Relaxed structures: SnGe3O6

In SnGe3O6, every Ge atom was replaced by Si or Pb. Each began in the structure of SnGe3O6, and the atoms and the lattice relaxed within its symmetry.

SnGe3O6 (R3), relaxed in optPBE-vdW (VASP):
{"group": "R3", "cell": {"a": 5.149, "c": 19.784}, "sites": [["Ge", "3a", 0, 0, 0.1042], ["Ge", "3a", 0, 0, 0.3334], ["Ge", "3a", 0, 0, 0.896], ["O", "9b", 0.0002, 0.6881, 0.278], ["O", "9b", 0.0002, 0.3113, 0.3886], ["Sn", "3a", 0, 0, 0.6667]]}

SnSi3O6 (R3), relaxed in rev-vdW-DF2 (VASP) (doubtful: two programs disagree under rev-vdW-DF2):
{"group": "R3", "cell": {"a": 4.886, "c": 19.075}, "sites": [["O", "9b", 0.036, 0.6857, 0.9449], ["O", "9b", 0.0403, 0.3519, 0.0548], ["Si", "3a", 0, 0, 0.1035], ["Si", "3a", 0, 0, 0.3327], ["Si", "3a", 0, 0, 0.8969], ["Sn", "3a", 0, 0, 0.6677]]}

SnPb3O6 (R3), relaxed in rev-vdW-DF2 (VASP) (doubtful: two programs disagree under rev-vdW-DF2):
{"group": "R3", "cell": {"a": 5.693, "c": 17.742}, "sites": [["O", "9b", 0.0052, 0.6318, 0.0666], ["O", "9b", 0.0225, 0.3784, 0.9337], ["Pb", "3a", 0, 0, 0.1251], ["Pb", "3a", 0, 0, 0.6616], ["Pb", "3a", 0, 0, 0.8746], ["Sn", "3a", 0, 0, 0.3379]]}

SnPb3O6 (R3), relaxed in optPBE-vdW (VASP):
{"group": "R3", "cell": {"a": 5.73, "c": 18.119}, "sites": [["O", "9b", 0.0068, 0.6341, 0.0655], ["O", "9b", 0.0216, 0.3771, 0.9347], ["Pb", "3a", 0, 0, 0.1231], ["Pb", "3a", 0, 0, 0.6623], ["Pb", "3a", 0, 0, 0.8768], ["Sn", "3a", 0, 0, 0.3373]]}

SnSi3O6 (R3), held on the lattice of SnGe3O6, relaxed in r2SCAN+rVV10 (VASP) (doubtful: two programs disagree under rev-vdW-DF2):
{"group": "R3", "cell": {"a": 5.042, "c": 19.278}, "sites": [["O", "9b", 0.0351, 0.684, 0.9476], ["O", "9b", 0.0379, 0.3529, 0.0522], ["Si", "3a", 0, 0, 0.0978], ["Si", "3a", 0, 0, 0.3329], ["Si", "3a", 0, 0, 0.9025], ["Sn", "3a", 0, 0, 0.6674]]}

SnSi3O6 (R3), held on the lattice of SnGe3O6, relaxed in rev-vdW-DF2 (VASP) (doubtful: two programs disagree under rev-vdW-DF2):
{"group": "R3", "cell": {"a": 5.11, "c": 19.458}, "sites": [["O", "9b", 0.0358, 0.6824, 0.9475], ["O", "9b", 0.0378, 0.3553, 0.0523], ["Si", "3a", 0, 0, 0.0972], ["Si", "3a", 0, 0, 0.3331], ["Si", "3a", 0, 0, 0.9031], ["Sn", "3a", 0, 0, 0.6671]]}
